Ca3Ag2Al (Cmmm)

This crystal was derived from Ca3Ag2Zn (Cmmm) by replacing Zn by Al.

r2SCAN: meta-GGA DFT (our DFT code), gave the structure
HSE06: hybrid DFT (our DFT code), relaxed for itself

Computing times, on virtual CPUs of a shared AMD EPYC server
Method | k-points | One run
r2SCAN (our DFT code) | 7×7×10 | 72 s on 1 CPU
LAK (VASP) | 7×7×10 | not given
HSE06 (our DFT code) | 6×6×8 | 62 s on 6 CPUs
One run is the wall time to compute the 6-atom cell from scratch, at fixed geometry with those k-points, plus any analysis of its bands, orbitals and charges, which differs between methods.

The plasma energy is the unscreened one, from the bands' slopes on the Fermi surface, which was sampled on a fine grid of its own, and not on the k-mesh. It is not the plasmon's energy, which is shifted by transitions between bands. Among metals that have been measured, Drude fits to optical data mostly come within 10% of such values for simple and noble metals. They are up to about 40% lower for transition metals and their compounds, and lower still for strongly correlated ones. The mean over directions is a root mean square. The product ρλ of resistivity and mean free path follows from the Fermi surface alone, which was sampled on a fine grid of its own, and not on the k-mesh. It assumes one mean free path λ for all electrons, and gives neither ρ nor λ by itself. The smaller it is, the less resistivity a thin film's or wire's surfaces add. As a guide to real films it is rough: among metals that have been measured, fits to resistivity against thickness match it for some, and are larger for most, at times tenfold. The mean over directions is a harmonic one. HSE06 tends to make a metal's bands too wide and its moments too large, so a GGA is often nearer to measurement.

The crystal is orthorhombic (Cmmm). Its primitive cell in extended XYZ format, in Å:
6
Lattice="2.6364 -7.8918 0 2.6364 7.8918 0 0 0 3.6429" pbc="T T T"
Ca 0 0 0
Ca 2.636 -2.667 0
Ca 2.636 2.667 0
Al 2.636 0 1.821
Ag 2.636 -5.367 1.821
Ag 2.636 5.367 1.821

Property | Method and value
Formation energy (eV/atom) | r2SCAN gives −0.258, HSE06 gives −0.231
Volume per atom (Å³) | r2SCAN gives 25.27, HSE06 gives 26.05
Drude plasma energy (mean over directions), in eV | r2SCAN gives 4.30
Resistivity times mean free path, ρλ (mean over directions), in 10⁻¹⁶ Ω m² | r2SCAN gives 18.1

It has no band gap in r2SCAN. It has none in HSE06 either.

At 0 K, PBEsol in our DFT code finds an imaginary vibration in a supercell of 96 atoms, which may only come from too few k-points.